Relaxed structures from a DFT study of Si on O's site in BeO (P63mc)

They can include metastable forms and reference structures, such as a clean host or a free molecule. Learned potentials proposed many of the starting structures, and made any amorphous part.

A periodic cell (Be112O111Si, charge +4), relaxed in r2SCAN:
224
Lattice="-1.3454 11.6517 -4.3705 -9.4179 6.991 4.3705 9.4179 -2.3303 8.741" pbc="T T T"
O -1.347 8.544 -2.721
O -2.692 10.872 -2.715
O -0.013 10.915 -2.728
O -4.016 13.202 -2.713
Be -1.426 10.029 -2.168
Be -2.887 12.317 -2.111
O 1.333 10.166 -0.56
O 0.002 3.112 -0.539
O -1.347 5.431 -0.531
O -2.697 7.753 -0.536
O 0 7.772 -0.537
O -4.04 10.095 -0.532
O -1.375 10.074 -0.536
O -5.379 12.428 -0.535
O -2.682 12.423 -0.538
O -6.723 14.753 -0.536
Be -0.023 1.568 -0.386
Be -9.428 17.824 -0.13
Be -1.358 3.889 -0.008
Be -2.7 6.201 0
Be -0.007 6.199 -0.001
Be 1.346 8.45 0.027
Be -4.043 8.532 0.002
Be -1.373 8.49 0.016
Be -2.731 10.848 0.035
Be -5.393 10.872 0.002
Be -6.734 13.197 -0.002
Be -4.079 13.221 0.023
Be -8.074 15.489 -0.046
Be -5.39 15.533 -0.001
Be -0.135 10.718 0.126
Be 2.856 10.777 0.149
Be -1.463 13.274 0.059
O 1.345 8.553 1.638
O -8.071 10.877 1.648
O -5.379 10.875 1.65
O -1.34 13.204 1.632
O -8.082 15.501 1.629
O -4.026 3.878 1.658
O -1.332 3.87 1.654
O 1.346 3.887 1.655
O -5.38 6.211 1.659
O -2.692 6.21 1.653
O -0.002 6.217 1.652
O 2.692 6.221 1.65
O -6.723 8.543 1.657
O -4.033 8.543 1.652
O -1.346 8.542 1.651
O 4.038 8.544 1.656
O -2.69 10.874 1.654
O -0.011 10.871 1.661
O 2.699 10.866 1.684
O -9.425 13.197 1.653
O -6.724 13.201 1.652
O -4.034 13.206 1.65
O -5.391 15.542 1.656
Si 1.064 0.939 1.96
Be -8.05 16.969 2.029
Be -2.696 3.11 2.199
Be 2.709 3.21 2.203
Be -4.034 5.431 2.181
Be -1.359 5.468 2.19
Be 1.353 5.494 2.194
Be 4.047 5.46 2.186
Be -5.366 7.765 2.156
Be -2.693 7.763 2.186
Be -0.007 7.77 2.201
Be 2.7 7.771 2.201
Be -6.723 10.113 2.159
Be -4.043 10.098 2.185
Be -1.376 10.078 2.229
Be 1.344 10.08 2.229
Be 4.062 10.076 2.231
Be -8.072 12.43 2.178
Be -5.382 12.423 2.187
Be -2.704 12.422 2.205
Be -0.011 12.433 2.219
Be -9.438 14.724 2.179
Be -6.71 14.729 2.18
Be -4.035 14.754 2.193
Be -0.003 3.329 2.258
Be 2.741 -0.03 3.36
O 1.41 0.739 3.729
O 3.97 0.753 3.81
O -2.689 3.107 3.844
O 0.008 3.105 3.833
O 2.692 3.146 3.837
O 5.371 3.101 3.834
O -6.729 5.431 3.845
O -4.043 5.439 3.847
O -1.347 5.438 3.837
O 1.341 5.445 3.836
O 4.037 5.448 3.836
O -5.378 7.771 3.844
O -2.685 7.766 3.834
O 0.002 7.771 3.838
O 2.69 7.773 3.839
O 5.384 7.771 3.841
O -6.729 10.105 3.833
O -4.035 10.104 3.833
O -1.348 10.097 3.846
O 1.345 10.099 3.842
O -8.074 12.43 3.838
O -5.382 12.432 3.837
O -2.687 12.427 3.835
O 0.001 12.426 3.836
O -6.731 14.768 3.834
O -4.034 14.752 3.836
O -8.07 7.767 3.851
O 4.046 10.098 3.853
Be -6.696 8.574 4.239
Be -5.375 6.21 4.308
Be -3.998 8.566 4.328
Be -8.069 10.892 4.348
Be 5.461 1.597 4.398
Be -1.382 3.913 4.396
Be 1.347 3.936 4.41
Be 4.068 3.933 4.389
Be -2.691 6.22 4.37
Be -0.003 6.23 4.381
Be 2.693 6.229 4.382
Be 5.384 6.218 4.37
Be -1.337 8.545 4.379
Be 1.345 8.546 4.386
Be 4.032 8.541 4.379
Be 6.715 8.532 4.351
Be -5.367 10.89 4.357
Be -2.686 10.881 4.379
Be -0.002 10.872 4.387
Be 2.689 10.872 4.385
Be -6.721 13.196 4.369
Be -4.028 13.2 4.372
Be -1.345 13.2 4.378
Be 1.345 13.2 4.383
Be -5.359 15.5 4.385
Be -2.687 15.525 4.367
Be 2.757 1.748 4.497
O 6.723 -0.781 6.022
O 5.369 1.545 6.011
O 2.687 1.564 6.032
O -1.347 3.885 6.025
O 1.344 3.886 6.03
O 4.032 3.884 6.025
O 6.72 3.877 6.021
O -5.427 6.238 6.048
O -2.702 6.216 6.027
O -0.002 6.213 6.026
O 2.689 6.212 6.027
O 5.38 6.209 6.023
O -6.769 8.535 6.012
O -1.34 8.54 6.027
O 1.346 8.54 6.029
O 4.036 8.541 6.027
O -4.012 8.568 5.999
O -5.385 10.875 6.02
O -2.69 10.88 6.026
O 0.001 10.871 6.026
O 2.694 10.872 6.025
O -4.036 13.206 6.021
O -1.345 13.204 6.022
O 1.349 13.2 6.027
O -2.694 15.531 6.019
Be -5.266 7.805 6.4
Be -0.003 12.418 6.549
Be -1.357 14.743 6.532
Be 4.048 0.781 6.599
Be 6.729 0.773 6.562
Be -0.002 3.122 6.577
Be 2.691 3.141 6.601
Be 5.379 3.112 6.568
Be 8.065 3.104 6.554
Be -4.001 5.416 6.564
Be -1.337 5.442 6.561
Be 4.03 5.44 6.565
Be 6.71 5.416 6.555
Be 1.344 5.451 6.568
Be 5.336 7.732 6.565
Be -2.657 7.767 6.552
Be 0.006 7.768 6.561
Be 2.682 7.765 6.562
Be -4.017 10.13 6.553
Be -1.34 10.098 6.556
Be 1.341 10.094 6.559
Be 4.001 10.088 6.561
Be -2.689 12.43 6.554
Be 2.695 12.421 6.553
Be -4.036 14.749 6.558
O 8.073 -1.558 8.203
O 4.038 0.775 8.214
O 6.731 0.772 8.211
O 0.003 3.102 8.208
O 2.691 3.105 8.22
O 5.379 3.097 8.209
O -4.015 5.422 8.215
O -1.339 5.435 8.214
O 1.344 5.436 8.222
O 4.036 5.432 8.213
O -2.704 7.764 8.204
O -0.003 7.765 8.217
O 2.69 7.766 8.212
O -1.351 10.094 8.208
O 1.344 10.097 8.209
O -2.695 12.425 8.208
O -0.007 12.422 8.204
O -1.351 14.756 8.204
Be 6.72 -0.77 8.742
Be 1.345 3.877 8.737
Be 4.04 3.88 8.744
Be -2.655 6.213 8.747
Be 0.004 6.217 8.727
Be 2.696 6.217 8.728
Be 1.347 8.547 8.731
Be -1.337 8.551 8.735
Be -2.68 10.88 8.742
Be -0.003 10.863 8.735
Be -1.353 13.184 8.726
Be 5.381 1.552 8.751
O 1.346 3.878 10.401
O 0 6.213 10.423
O -1.355 8.542 10.388
Be 1.364 5.426 10.832
Be 2.7 3.09 10.898
Be -1.371 5.415 10.882
Be -0.002 7.806 10.876

A periodic cell (Be112O111Si, charge +1, atomic moments summing to 0.6 μB), relaxed in r2SCAN:
224
Lattice="-1.3454 11.6517 -4.3705 -9.4179 6.991 4.3705 9.4179 -2.3303 8.741" pbc="T T T"
O -1.345 8.539 -2.724
O -2.749 10.806 -2.718
O 0.06 10.805 -2.718
O -4.122 13.19 -2.719
Be -1.345 10.084 -2.179
Be -3.012 12.242 -2.046
O 0 3.18 -0.641
O -1.351 5.455 -0.544
O -2.693 7.773 -0.541
O 0.001 7.773 -0.539
O -4.048 10.084 -0.533
O -1.345 10.101 -0.53
O 1.357 10.086 -0.534
O -5.397 12.422 -0.534
O -2.74 12.398 -0.479
O -6.723 14.752 -0.543
Be -1.354 3.912 -0.026
Be -2.698 6.224 -0.01
Be 0.002 6.226 -0.01
Be -4.041 8.534 -0.002
Be -1.346 8.54 -0.002
Be 1.353 8.535 0
Be -2.698 10.839 0.036
Be 0.008 10.838 0.038
Be -5.39 10.87 0.001
Be -6.737 13.204 -0.003
Be -4.069 13.213 0.037
Be -1.345 13.199 -0.009
Be -8.068 15.523 -0.01
Be -5.386 15.534 -0.005
Be -9.401 17.846 -0.019
Si 0.003 1.556 1.531
O -4.04 3.885 1.649
O -1.373 3.96 1.648
O 1.376 3.96 1.649
O -5.384 6.213 1.645
O -2.707 6.24 1.645
O 2.709 6.24 1.647
O -6.71 8.548 1.621
O -4.037 8.548 1.648
O -1.346 8.549 1.65
O 4.041 8.551 1.644
O -8.056 10.888 1.618
O 2.687 10.875 1.648
O -9.418 13.202 1.641
O -6.721 13.2 1.646
O -1.345 13.2 1.638
O -8.055 15.505 1.642
O -5.376 15.53 1.645
O 0.002 6.232 1.651
O 1.349 8.548 1.65
O -5.382 10.872 1.651
O -2.692 10.864 1.666
O -0.001 10.865 1.667
O -4.045 13.206 1.665
Be -2.705 3.113 2.191
Be 2.706 3.11 2.191
Be -4.04 5.44 2.18
Be 4.043 5.439 2.181
Be -1.378 5.512 2.184
Be 1.379 5.512 2.185
Be -5.37 7.764 2.175
Be -2.695 7.785 2.184
Be 0.001 7.785 2.186
Be 2.699 7.785 2.184
Be -6.723 10.099 2.172
Be -4.041 10.096 2.191
Be -1.346 10.094 2.199
Be 1.347 10.097 2.192
Be 4.026 10.1 2.174
Be -8.068 12.44 2.172
Be -5.385 12.421 2.191
Be -2.692 12.425 2.185
Be 0.002 12.426 2.186
Be -6.714 14.744 2.182
Be -9.416 14.753 2.178
Be -4.04 14.756 2.194
Be -8.021 17.022 2.185
Be 1.671 0.587 2.328
Be 0.001 3.491 2.32
O -8.018 7.737 3.739
O 4.054 0.774 3.837
O -2.688 3.103 3.839
O 2.691 3.102 3.84
O 5.383 3.105 3.83
O -6.716 5.424 3.827
O -4.03 5.435 3.832
O -1.347 5.448 3.836
O 1.35 5.447 3.836
O 4.032 5.432 3.831
O -5.366 7.763 3.828
O -2.685 7.771 3.834
O 0.001 7.77 3.836
O 2.689 7.769 3.835
O 5.372 7.755 3.826
Be -9.418 8.555 3.762
O -6.733 10.093 3.834
O -4.04 10.097 3.838
O -1.348 10.097 3.841
O 1.342 10.097 3.836
O 4.023 10.096 3.827
O -8.065 12.444 3.826
O -5.381 12.422 3.837
O -2.689 12.427 3.832
O 0 12.427 3.832
O -6.719 14.759 3.831
O -4.037 14.754 3.833
O 1.395 0.744 3.893
O 0.001 3.156 3.885
Be -6.701 8.538 4.349
Be -8.063 10.902 4.346
Be 5.358 10.87 4.348
Be -2.689 15.52 4.35
Be 4.045 -0.782 4.372
Be 2.724 1.56 4.407
Be 5.394 1.556 4.37
Be -1.373 3.903 4.406
Be 1.375 3.902 4.404
Be 4.042 3.882 4.367
Be -5.372 6.207 4.36
Be -2.692 6.222 4.37
Be 0.002 6.222 4.376
Be 2.697 6.218 4.371
Be 5.378 6.203 4.36
Be -4.025 8.546 4.364
Be -1.341 8.547 4.37
Be 1.343 8.546 4.369
Be 4.03 8.541 4.361
Be 6.711 8.526 4.351
Be -5.379 10.874 4.372
Be -2.693 10.875 4.368
Be -0.003 10.875 4.367
Be 2.68 10.874 4.364
Be -6.717 13.213 4.364
Be -4.034 13.2 4.367
Be -1.345 13.2 4.366
Be 1.346 13.201 4.366
Be -5.377 15.535 4.365
O 6.71 -0.769 5.991
O 2.7 1.553 6.035
O 5.383 1.553 6.019
O -1.35 3.885 6.035
O 1.353 3.884 6.035
O 4.035 3.874 6.016
O 6.723 3.884 6.013
O -5.361 6.203 6.019
O -2.681 6.213 6.02
O 0.001 6.212 6.024
O 2.686 6.207 6.021
O 5.365 6.184 6.013
O -6.638 8.527 6.023
O -4.003 8.546 6.015
O -1.335 8.543 6.019
O 1.34 8.542 6.019
O 4.019 8.533 6.018
O -5.379 10.875 6.021
O -2.691 10.877 6.016
O -0.009 10.875 6.014
O 2.659 10.872 6.014
O -4.034 13.201 6.015
O -1.345 13.203 6.016
O 1.344 13.2 6.015
O -2.692 15.515 5.991
Be 6.724 0.782 6.541
Be 0.002 3.1 6.55
Be 8.067 3.121 6.541
Be 6.725 5.431 6.548
Be -2.671 7.768 6.547
Be 2.678 7.758 6.548
Be -1.349 10.101 6.545
Be 1.323 10.098 6.548
Be -0.003 12.425 6.55
Be 2.683 12.426 6.549
Be -4.042 14.747 6.544
Be -1.345 14.749 6.543
Be 4.042 0.774 6.561
Be 2.699 3.103 6.563
Be 5.383 3.106 6.551
Be -4.02 5.426 6.551
Be -1.342 5.439 6.561
Be 1.343 5.437 6.561
Be 4.027 5.418 6.551
Be 5.332 7.701 6.556
Be -5.298 7.757 6.556
Be 0.001 7.766 6.553
Be -4.027 10.101 6.551
Be 3.957 10.086 6.555
Be -2.689 12.427 6.551
O 8.019 -1.584 8.106
O 4.039 0.775 8.207
O 6.733 0.774 8.204
O 0.002 3.098 8.192
O 2.695 3.102 8.202
O 5.382 3.105 8.202
O -4.031 5.434 8.197
O -1.34 5.438 8.213
O 1.343 5.436 8.214
O 4.035 5.428 8.198
O -2.687 7.77 8.192
O 0.001 7.765 8.209
O 2.69 7.765 8.193
O -1.348 10.102 8.192
O 1.339 10.101 8.195
O -2.691 12.428 8.201
O 0 12.428 8.2
O -1.345 14.763 8.204
Be 5.379 1.555 8.739
Be 1.347 3.867 8.72
Be 4.037 3.878 8.737
Be -2.698 6.22 8.72
Be 0.001 6.215 8.729
Be 2.702 6.216 8.72
Be -1.353 8.555 8.716
Be 1.354 8.552 8.717
Be -2.691 10.876 8.733
Be -0.005 10.876 8.731
Be -1.345 13.2 8.737
O 1.349 3.864 10.361
O 0.001 6.216 10.428
O -1.36 8.559 10.359
Be -1.408 5.4 10.84
Be 1.407 5.399 10.839
Be 0 7.844 10.835
Be 2.698 3.093 10.914

A periodic cell (Be112O111Si, charge +1, atomic moments summing to 0.6 μB), relaxed in r2SCAN:
224
Lattice="-1.3454 11.6517 -4.3705 -9.4179 6.991 4.3705 9.4179 -2.3303 8.741" pbc="T T T"
O -1.342 8.576 -2.718
O 0.055 10.855 -2.723
O -2.668 10.968 -2.71
O -4.129 13.225 -2.742
Be -1.327 10.135 -2.179
Be -2.836 12.478 -2.1
O -0.023 3.174 -0.636
O -1.363 5.458 -0.542
O -2.69 7.787 -0.541
O 0.001 7.766 -0.533
O -4.029 10.112 -0.541
O -1.336 10.109 -0.528
O 1.36 10.085 -0.531
O -5.38 12.445 -0.534
O -2.708 12.419 -0.477
O -6.708 14.762 -0.542
Be 0.054 1.529 -0.313
Be -1.384 3.918 -0.024
Be -2.705 6.241 -0.008
Be -0.011 6.213 -0.007
Be -1.342 8.549 -0.002
Be 1.351 8.533 0.002
Be -4.035 8.557 -0.009
Be 0.017 10.85 0.031
Be -5.377 10.881 -0.005
Be -2.686 10.857 0.024
Be 2.703 10.865 0.006
Be -6.731 13.21 0
Be -4.047 13.188 0.044
Be -8.069 15.536 -0.002
Be -1.324 13.189 0.053
O 1.308 3.713 1.599
O -4.145 3.923 1.618
O -5.398 6.235 1.641
O -2.727 6.266 1.649
O -6.709 8.559 1.614
O -4.037 8.568 1.642
O -8.063 10.889 1.625
O -5.376 10.887 1.644
O -9.421 13.214 1.647
O -6.725 13.205 1.649
O -8.058 15.521 1.649
O -5.365 15.524 1.634
Si 0.3 2.188 1.655
O -1.546 3.997 1.656
O -0.02 6.19 1.654
O 2.655 6.167 1.655
O -1.34 8.547 1.651
O 1.345 8.53 1.652
O 4.025 8.531 1.658
O -2.686 10.875 1.666
O 0.006 10.865 1.668
O 2.688 10.87 1.65
O -4.037 13.218 1.667
O -1.338 13.195 1.685
Be -2.891 3.14 2.046
Be 2.755 3.057 2.196
Be 1.297 5.397 2.194
Be 4.027 5.429 2.191
Be -4.064 5.478 2.172
Be -1.403 5.504 2.194
Be 2.679 7.746 2.188
Be -5.374 7.782 2.169
Be -2.7 7.801 2.182
Be 0 7.765 2.185
Be -6.719 10.101 2.157
Be -4.037 10.108 2.188
Be -1.341 10.096 2.197
Be 1.349 10.088 2.191
Be 4.026 10.092 2.181
Be -8.076 12.438 2.172
Be -5.387 12.427 2.194
Be -2.688 12.425 2.207
Be 0.011 12.421 2.203
Be -6.721 14.747 2.186
Be -9.42 14.767 2.184
Be -4.053 14.754 2.237
Be -8.032 17.052 2.187
Be 1.61 0.659 2.251
Be -1.056 3.059 2.868
O -8.002 7.727 3.72
O 4.063 0.768 3.845
O -2.588 3.105 3.781
O 2.679 3.1 3.838
O 5.381 3.112 3.834
O -6.71 5.429 3.829
O -4.022 5.435 3.828
O 1.337 5.424 3.83
O 4.036 5.439 3.838
O -5.352 7.761 3.819
O -2.684 7.784 3.835
O 0.005 7.769 3.836
O 2.691 7.762 3.834
O 5.391 7.782 3.843
O -6.721 10.086 3.812
O -4.036 10.102 3.838
O -1.345 10.101 3.842
O 1.343 10.095 3.836
O 4.028 10.099 3.826
O -8.075 12.425 3.834
O -5.387 12.423 3.841
O -2.697 12.43 3.848
O -0.004 12.428 3.844
O -6.723 14.748 3.838
O 1.392 0.752 3.889
O -1.358 5.472 3.873
O -4.046 14.752 3.861
O -0.075 3.196 4.077
Be -8.05 6.215 4.349
Be -6.693 8.523 4.339
Be -8.067 10.869 4.282
Be 2.722 1.551 4.401
Be 5.394 1.561 4.375
Be -4.043 3.903 4.361
Be 1.349 3.901 4.409
Be 4.04 3.889 4.372
Be -5.37 6.212 4.364
Be 0.008 6.235 4.382
Be 2.693 6.214 4.366
Be 5.386 6.227 4.368
Be -2.701 6.251 4.384
Be 1.349 8.547 4.369
Be 4.037 8.547 4.363
Be -4.022 8.553 4.369
Be -1.338 8.553 4.373
Be 6.74 8.573 4.366
Be -5.38 10.87 4.366
Be -2.691 10.877 4.376
Be -0.002 10.876 4.374
Be 2.68 10.876 4.362
Be -6.732 13.195 4.374
Be -4.043 13.199 4.386
Be -1.35 13.204 4.38
Be 1.334 13.209 4.369
Be -5.386 15.528 4.386
Be -2.692 15.534 4.375
Be -1.357 4.034 4.599
O 6.714 -0.77 6.015
O 2.699 1.558 6.034
O 5.38 1.564 6.022
O 4.039 3.896 6.016
O 6.725 3.905 6.015
O -5.345 6.192 6.021
O -2.682 6.223 6.034
O 0.005 6.218 6.031
O 2.692 6.22 6.015
O 5.391 6.243 6.016
O -6.564 8.505 6.014
O -3.985 8.548 6.021
O -1.328 8.55 6.022
O 1.348 8.55 6.018
O 4.034 8.554 6.017
O -5.381 10.87 6.021
O -2.691 10.882 6.023
O -0.009 10.882 6.021
O 2.66 10.883 6.016
O -4.051 13.203 6.031
O -1.359 13.209 6.027
O 1.314 13.21 6.019
O -2.696 15.532 6.015
O -1.373 3.918 6.139
O 1.361 3.893 6.053
Be 6.719 0.787 6.54
Be 5.383 3.124 6.545
Be 8.063 3.125 6.544
Be 4.044 5.451 6.546
Be 2.692 7.771 6.546
Be 2.629 12.433 6.547
Be 4.037 0.774 6.552
Be 0.014 3.106 6.586
Be 2.704 3.114 6.566
Be -4.015 5.426 6.561
Be 1.355 5.445 6.567
Be -1.343 5.48 6.616
Be 6.732 5.46 6.551
Be -5.277 7.74 6.565
Be -2.663 7.779 6.559
Be 0.011 7.778 6.555
Be 5.386 7.79 6.552
Be -4.02 10.1 6.556
Be -1.346 10.107 6.553
Be 1.327 10.103 6.551
Be 3.977 10.094 6.551
Be -2.698 12.434 6.561
Be -0.02 12.434 6.558
Be -4.04 14.757 6.56
Be -1.347 14.763 6.55
O 8.067 -1.547 8.155
O 4.021 0.776 8.195
O 6.706 0.788 8.2
O 0 3.105 8.218
O 2.696 3.109 8.207
O 5.375 3.124 8.195
O -4.027 5.425 8.208
O 1.35 5.446 8.208
O 4.042 5.449 8.192
O -1.343 5.455 8.237
O -2.685 7.773 8.204
O 0.006 7.779 8.203
O 2.699 7.782 8.192
O -1.347 10.11 8.2
O 1.345 10.111 8.201
O -2.689 12.441 8.208
O 0.001 12.438 8.209
O -1.338 14.776 8.209
Be 6.717 -0.774 8.702
Be 5.34 1.577 8.698
Be 1.348 3.881 8.73
Be 4.031 3.9 8.732
Be -2.696 6.224 8.745
Be 0.009 6.228 8.737
Be 2.703 6.228 8.718
Be -1.349 8.56 8.725
Be 1.354 8.558 8.722
Be -2.691 10.889 8.737
Be -0.004 10.885 8.736
Be -1.344 13.221 8.743
O 1.343 3.872 10.364
O 0.005 6.222 10.383
O -1.362 8.564 10.365
Be 1.385 5.421 10.849
Be -0.01 7.806 10.848
Be 2.684 3.111 10.916
Be -1.363 5.433 10.879

A periodic cell (Be52O51Si, charge +1, atomic moments summing to 0.7 μB), relaxed in r2SCAN:
104
Lattice="6.7271 6.991 0 -2.6908 9.3213 0 4.0363 2.3303 8.741" pbc="T T T"
Be -0.012 6.205 0.001
Be 2.687 10.87 0.01
Be 1.324 13.184 0.009
Be 4.012 13.204 0.011
Si 6.7 8.536 1.521
O 4.007 3.849 1.665
O 1.363 3.94 1.663
O 5.307 6.146 1.665
O -0.01 6.195 1.661
O 2.678 6.219 1.661
O -1.321 8.48 1.659
O 1.314 8.532 1.659
O 3.945 8.533 1.658
O 0.061 10.845 1.659
O 2.701 10.87 1.662
O 5.345 10.937 1.66
O 4.003 13.218 1.663
Be 2.677 3.084 2.205
Be 3.979 5.37 2.196
Be 1.354 5.476 2.197
Be 0.008 7.71 2.196
Be 2.62 7.764 2.195
Be 1.4 10.083 2.193
Be 4.028 10.098 2.205
Be 2.674 12.419 2.194
Be 5.334 12.474 2.192
Be 4.008 14.754 2.2
Be 5.055 7.59 2.326
Be -1.045 9.903 2.324
Be 6.71 10.442 2.33
O 1.33 5.44 3.841
O -0.014 7.75 3.847
O 2.663 7.762 3.843
O 1.342 10.08 3.839
O 4.029 10.088 3.849
O 5.363 12.433 3.841
O 4.019 14.756 3.842
O 2.674 3.094 3.864
O 4.009 5.412 3.858
O 5.308 7.729 3.894
O 8.098 7.726 3.888
O 6.708 10.148 3.897
O 2.672 12.421 3.857
Be 6.704 8.537 4.349
Be 1.34 3.9 4.402
Be 4.021 3.867 4.381
Be 2.665 6.216 4.378
Be 5.368 6.18 4.4
Be 1.323 8.532 4.391
Be 3.992 8.546 4.414
Be 0.01 10.863 4.396
Be 2.68 10.855 4.368
Be 5.343 10.889 4.414
Be 4.027 13.205 4.371
Be 6.71 13.197 4.392
Be 5.366 15.493 4.416
O 2.663 6.222 6.014
O 5.378 6.206 6.022
O 1.323 8.539 6.035
O 4.014 8.537 6.041
O 6.712 8.538 6.006
O 9.401 8.519 6.02
O 2.679 10.844 6.005
O 5.354 10.871 6.041
O 8.048 10.878 6.025
O 4.041 13.198 6.008
O 6.719 13.195 6.035
O 5.363 15.513 6.045
O 4.021 3.871 6.092
Be 4.016 5.504 6.497
Be 9.338 10.05 6.5
Be 2.75 12.374 6.487
Be 8.044 7.746 6.559
Be 2.666 7.773 6.57
Be 5.372 7.767 6.557
Be 1.33 10.085 6.564
Be 4.022 10.08 6.573
Be 6.699 10.086 6.556
Be 5.382 12.421 6.568
Be 8.057 12.427 6.57
Be 4.023 14.742 6.569
Be 6.714 14.747 6.574
Be 4.038 3.866 8.138
O 4.019 5.489 8.132
O 9.351 10.058 8.134
O 2.742 12.38 8.115
O 6.704 5.414 8.22
O 8.045 7.743 8.208
O 2.669 7.776 8.213
O 5.369 7.764 8.205
O 4.024 10.08 8.212
O 6.702 10.083 8.204
O 5.389 12.416 8.213
O 8.069 12.417 8.222
O 6.712 14.75 8.22
O 8.052 17.09 8.218
Be 5.376 6.223 8.735
Be 6.71 8.534 8.739
Be 9.381 8.517 8.737
Be 2.687 10.847 8.731
Be 5.365 10.861 8.739
Be 8.032 10.863 8.733
Be 4.048 13.185 8.731
Be 9.394 13.224 8.736
